VAsF (P3m1)

The starting structure is that of TiS2 (P-3m1), with Ti replaced by V and S replaced by equal parts of As and F in one ordered arrangement.

Method
We optimised the atoms and lattice with plane-wave PBE+D3(BJ) in VASP, keeping the symmetry.

Computing times, on virtual CPUs of a shared server
Method | k-points | One run
PBE+D3(BJ) (VASP) | 13×13×2 | not given
MS2 (GPAW) | 13×13×2 | 3.4 min on 6 CPUs
One run is the wall time to compute the 9-atom cell from scratch, at fixed geometry with those k-points, plus any analysis of its bands, orbitals and charges, which differs between methods.

A machine-learned potential finds that this structure, once disturbed, distorts and gains at least 28 meV per atom. The density of states is a broadened average over interpolated bands, and can be 20% or more from the value at the Fermi level itself.

Properties
Property | PBE+D3(BJ)
Formation energy (eV/atom) | −1.100
Volume per atom (Å³) | 14.13
Density of states at E_F (states/eV per atom) | 0.61

It has no band gap in PBE+D3(BJ), and the states at the Fermi level are mainly V d.

Structure
The crystal is trigonal (P3m1). Its primitive cell in POSCAR format:
VAsF
1.0
2.782 0 0
-1.391 2.4093 0
0 0 18.9667
F V As
3 3 3
Direct
0.3333 0.6667 0.1087
0.6667 0.3333 0.2366
0.6667 0.3333 0.5726
0 0 0.0407
0 0 0.3046
0 0 0.6412
0.3333 0.6667 0.4137
0.3333 0.6667 0.7501
0.6667 0.3333 0.9317